Relaxed structures: HfTi2Si3

The Ti and Hf atoms of HfTi2Si3 were arranged in different patterns on the sites that they share. All patterns used one cell of 12 atoms with 6 of these sites, and the atoms and the lattice relaxed.

HfTi2Si3 (P-1), relaxed in PBEsol:
{"group": "P-1", "cell": {"a": 5.086, "b": 6.22, "c": 6.233, "alpha": 99.13, "beta": 102.51, "gamma": 102.65}, "sites": [["Hf", "2i", 0.4176, 0.9365, 0.7293], ["Si", "2i", 0.0806, 0.9963, 0.3327], ["Si", "2i", 0.2395, 0.6564, 0.3283], ["Si", "2i", 0.408, 0.6562, 0.0001], ["Ti", "2i", 0.0852, 0.2693, 0.0591], ["Ti", "2i", 0.2534, 0.3918, 0.6048]]}

HfTi2Si3 (C2/c), relaxed in PBEsol:
{"group": "C2/c", "cell": {"a": 8.078, "b": 9.476, "c": 5.085, "beta": 109.48}, "sites": [["Hf", "4e", 0, 0.3972, 0.75], ["Si", "4e", 0, 0.3247, 0.25], ["Si", "8f", 0.1629, 0.164, 0.0777], ["Ti", "8f", 0.1691, 0.1065, 0.5828]]}
